Relaxed structures: Hf2TaN3

In Hf2TaN3, a fraction x of the Hf atoms was replaced by Zr. Every composition used one cell of 12 atoms with 4 of these sites, and the atoms and the lattice relaxed.

Hf2TaN3 (C2/m), relaxed in r2SCAN (our DFT code):
{"group": "C2/m", "cell": {"a": 5.472, "b": 9.55, "c": 3.167, "beta": 125.29}, "sites": [["Hf", "4g", 0, 0.3382, 0], ["N", "2d", 0, 0.5, 0.5], ["N", "4h", 0, 0.17, 0.5], ["Ta", "2a", 0, 0, 0]]}

Hf2TaN3 (C2/m), relaxed in PBEsol (our DFT code):
{"group": "C2/m", "cell": {"a": 5.454, "b": 9.462, "c": 3.155, "beta": 125.32}, "sites": [["Hf", "4g", 0, 0.3364, 0], ["N", "2d", 0, 0.5, 0.5], ["N", "4h", 0, 0.1677, 0.5], ["Ta", "2a", 0, 0, 0]]}

Hf2TaN3 (C2/m), relaxed in vdW-DF3-opt2 (Quantum ESPRESSO):
{"group": "C2/m", "cell": {"a": 5.476, "b": 9.514, "c": 3.169, "beta": 125.32}, "sites": [["Hf", "4g", 0, 0.337, 0], ["N", "2d", 0, 0.5, 0.5], ["N", "4h", 0, 0.1686, 0.5], ["Ta", "2a", 0, 0, 0]]}

Hf2TaN3 (C2/m), relaxed in LDA (VASP):
{"group": "C2/m", "cell": {"a": 5.414, "b": 9.394, "c": 3.133, "beta": 125.33}, "sites": [["Hf", "4g", 0, 0.3365, 0], ["N", "2d", 0, 0.5, 0.5], ["N", "4h", 0, 0.1685, 0.5], ["Ta", "2a", 0, 0, 0]]}

Hf2TaN3 (C2/m), relaxed in r2SCAN+rVV10 (our DFT code):
{"group": "C2/m", "cell": {"a": 5.461, "b": 9.522, "c": 3.16, "beta": 125.29}, "sites": [["Hf", "4g", 0, 0.338, 0], ["N", "2d", 0, 0.5, 0.5], ["N", "4h", 0, 0.1698, 0.5], ["Ta", "2a", 0, 0, 0]]}

Hf2TaN3 (C2/m), relaxed in HSE06 (our DFT code):
{"group": "C2/m", "cell": {"a": 5.462, "b": 9.526, "c": 3.163, "beta": 125.32}, "sites": [["Hf", "4g", 0, 0.3383, 0], ["N", "2d", 0, 0.5, 0.5], ["N", "4h", 0, 0.1698, 0.5], ["Ta", "2a", 0, 0, 0]]}

Hf2TaN3 (C2/m), relaxed in AM05 (SIESTA):
{"group": "C2/m", "cell": {"a": 5.45, "b": 9.461, "c": 3.151, "beta": 125.3}, "sites": [["Hf", "4g", 0, 0.3364, 0], ["N", "2d", 0, 0.5, 0.5], ["N", "4h", 0, 0.1678, 0.5], ["Ta", "2a", 0, 0, 0]]}

Hf3ZrTa2N6 (C2), relaxed in r2SCAN (our DFT code):
{"group": "C2", "cell": {"a": 5.494, "b": 9.556, "c": 5.486, "beta": 109.26}, "sites": [["Hf", "2a", 0, 0.3377, 0], ["Hf", "2b", 0, 0.1609, 0.5], ["Hf", "2b", 0, 0.8322, 0.5], ["N", "4c", 0.2438, 0.1704, 0.2495], ["N", "4c", 0.244, 0.9947, 0.7441], ["N", "4c", 0.2468, 0.3349, 0.7463], ["Ta", "2a", 0, 0.0036, 0], ["Ta", "2b", 0, 0.5052, 0.5], ["Zr", "2a", 0, 0.6602, 0]]}

Hf3ZrTa2N6 (C2), relaxed in PBEsol (our DFT code):
{"group": "C2", "cell": {"a": 5.467, "b": 9.472, "c": 5.465, "beta": 109.32}, "sites": [["Hf", "2a", 0, 0.3358, 0], ["Hf", "2b", 0, 0.163, 0.5], ["Hf", "2b", 0, 0.833, 0.5], ["N", "4c", 0.2456, 0.1678, 0.2504], ["N", "4c", 0.2461, 0.9967, 0.746], ["N", "4c", 0.2468, 0.3357, 0.7465], ["Ta", "2a", 0, 0.0016, 0], ["Ta", "2b", 0, 0.5032, 0.5], ["Zr", "2a", 0, 0.6631, 0]]}

HfZrTaN3 (C2/c), relaxed in PBEsol (our DFT code):
{"group": "C2/c", "cell": {"a": 5.481, "b": 9.479, "c": 5.474, "beta": 109.36}, "sites": [["Hf", "4e", 0, 0.4142, 0.25], ["N", "4d", 0.25, 0.25, 0.5], ["N", "8f", 0.242, 0.4142, 0.9966], ["Ta", "4e", 0, 0.2478, 0.75], ["Zr", "4e", 0, 0.0833, 0.25]]}

HfZrTaN3 (C2/c), relaxed in vdW-DF3-opt2 (Quantum ESPRESSO):
{"group": "C2/c", "cell": {"a": 5.511, "b": 9.522, "c": 5.5, "beta": 109.31}, "sites": [["Hf", "4e", 0, 0.4136, 0.25], ["N", "4d", 0.25, 0.25, 0.5], ["N", "8f", 0.2406, 0.4146, 0.9959], ["Ta", "4e", 0, 0.2473, 0.75], ["Zr", "4e", 0, 0.0833, 0.25]]}

HfZrTaN3 (C2/c), relaxed in LDA (VASP):
{"group": "C2/c", "cell": {"a": 5.45, "b": 9.422, "c": 5.44, "beta": 109.34}, "sites": [["Hf", "4e", 0, 0.4139, 0.25], ["N", "4d", 0.25, 0.25, 0.5], ["N", "8f", 0.2411, 0.4149, 0.9965], ["Ta", "4e", 0, 0.2479, 0.75], ["Zr", "4e", 0, 0.0835, 0.25]]}

HfZrTaN3 (C2/c), relaxed in r2SCAN+rVV10 (our DFT code):
{"group": "C2/c", "cell": {"a": 5.505, "b": 9.509, "c": 5.494, "beta": 109.25}, "sites": [["Hf", "4e", 0, 0.4127, 0.25], ["N", "4d", 0.25, 0.25, 0.5], ["N", "8f", 0.24, 0.4153, 0.9953], ["Ta", "4e", 0, 0.247, 0.75], ["Zr", "4e", 0, 0.0838, 0.25]]}

HfZrTaN3 (C2/c), relaxed in HSE06 (our DFT code):
{"group": "C2/c", "cell": {"a": 5.493, "b": 9.512, "c": 5.484, "beta": 109.24}, "sites": [["Hf", "4e", 0, 0.4122, 0.25], ["N", "4d", 0.25, 0.25, 0.5], ["N", "8f", 0.243, 0.4166, 0.9972], ["Ta", "4e", 0, 0.2484, 0.75], ["Zr", "4e", 0, 0.0857, 0.25]]}

HfZrTaN3 (C2/c), relaxed in AM05 (SIESTA):
{"group": "C2/c", "cell": {"a": 5.484, "b": 9.479, "c": 5.471, "beta": 109.34}, "sites": [["Hf", "4e", 0, 0.414, 0.25], ["N", "4d", 0.25, 0.25, 0.5], ["N", "8f", 0.2409, 0.414, 0.9961], ["Ta", "4e", 0, 0.2475, 0.75], ["Zr", "4e", 0, 0.083, 0.25]]}

HfZr3Ta2N6 (C2), relaxed in PBEsol (our DFT code):
{"group": "C2", "cell": {"a": 5.487, "b": 9.497, "c": 5.488, "beta": 109.41}, "sites": [["Hf", "2b", 0, 0.8334, 0.5], ["N", "4c", 0.2459, 0.8388, 0.2508], ["N", "4c", 0.2461, 0.6645, 0.7457], ["N", "4c", 0.2468, 0.997, 0.7466], ["Ta", "2a", 0, 0.003, 0], ["Ta", "2b", 0, 0.5008, 0.5], ["Zr", "2a", 0, 0.3329, 0], ["Zr", "2a", 0, 0.6639, 0], ["Zr", "2b", 0, 0.1656, 0.5]]}

Zr2TaN3 (C2/m), relaxed in r2SCAN (our DFT code) (doubtful: two programs disagree under PBEsol):
{"group": "C2/m", "cell": {"a": 5.531, "b": 9.574, "c": 3.196, "beta": 125.25}, "sites": [["N", "2d", 0, 0.5, 0.5], ["N", "4h", 0, 0.162, 0.5], ["Ta", "2a", 0, 0, 0], ["Zr", "4g", 0, 0.3344, 0]]}

Zr2TaN3 (C2/m), relaxed in PBEsol (our DFT code) (doubtful: two programs disagree under PBEsol):
{"group": "C2/m", "cell": {"a": 5.494, "b": 9.516, "c": 3.172, "beta": 125.22}, "sites": [["N", "2d", 0, 0.5, 0.5], ["N", "4h", 0, 0.1613, 0.5], ["Ta", "2a", 0, 0, 0], ["Zr", "4g", 0, 0.3334, 0]]}

Zr2TaN3 (C2/m), relaxed in r2SCAN+rVV10 (our DFT code):
{"group": "C2/m", "cell": {"a": 5.521, "b": 9.555, "c": 3.189, "beta": 125.24}, "sites": [["N", "2d", 0, 0.5, 0.5], ["N", "4h", 0, 0.1619, 0.5], ["Ta", "2a", 0, 0, 0], ["Zr", "4g", 0, 0.3343, 0]]}

Zr2TaN3 (C2/m), relaxed in HSE06 (our DFT code):
{"group": "C2/m", "cell": {"a": 5.505, "b": 9.53, "c": 3.183, "beta": 125.29}, "sites": [["N", "2d", 0, 0.5, 0.5], ["N", "4h", 0, 0.1637, 0.5], ["Ta", "2a", 0, 0, 0], ["Zr", "4g", 0, 0.3356, 0]]}
